Ta8Hg (I4/mmm)

This crystal was modelled from Ta8Au (I4/mmm) by replacing Au by Hg.

The DFT code relaxed the cell in r2SCAN, with the DFT code's soft PAW datasets, plane waves to 500 eV, Gaussian smearing of 0.1 eV. A copy was also relaxed with the hybrid HSE06, PBEsol and the machine-learned potential PET-OMat-S.

Computing times, on virtual CPUs of a shared AMD EPYC server
Method | k-points | One run
r2SCAN | 9×9×9 | 2.2 min on 1 CPU
PBEsol | 9×9×9 | 56 s on 1 CPU
r2SCAN+D3(BJ)-ATM+SOC | 9×9×9 | 2.1 min on 2 CPUs
HSE06 | 9×9×9 | 2.1 min on 16 CPUs
HSE03 | 9×9×9 | 2.1 min on 16 CPUs
PET-OMat-S | n/a | under 1 s on 1 CPU
One run is the wall time to compute the 9-atom cell from scratch, at fixed geometry with those k-points, plus any analysis of its bands, orbitals and charges, which differs between methods.

HSE06 tends to make a metal's bands too wide and its moments too large, so a GGA is often nearer to measurement. The density of states is a broadened average over interpolated bands, and can be 20% or more from the value at the Fermi level itself.

The crystal is tetragonal, I4/mmm (No. 139), with a = 9.745 Å, c = 3.455 Å. Its sites are Ta 8h (0.330, 0.330, 0), 8i (0, 0.333, 0); Hg 2a (0, 0, 0).

Property | r2SCAN | HSE06 | PBEsol | PET-OMat-S
Formation energy (eV/atom) | 0.056 | 0.017 | 0.044 | 0.082
Volume per atom (Å³) | 18.23 | 18.28 | 17.86 | 18.51
Bulk modulus (GPa) | n/a | n/a | 201 | 179
Density of states at E_F (states/eV per atom) | 0.75 | 0.59 | 0.82 | n/a
Shear modulus (GPa) | n/a | n/a | 45 | 54
Highest phonon at Γ (cm⁻¹) | 184 | n/a | 183 | 170

It has no band gap in r2SCAN, and the states at the Fermi level are mainly Ta d. It has none in HSE06 or HSE03 either.

At 0 K, r2SCAN finds no imaginary vibration at the zone centre. In r2SCAN it is unstable against its elements.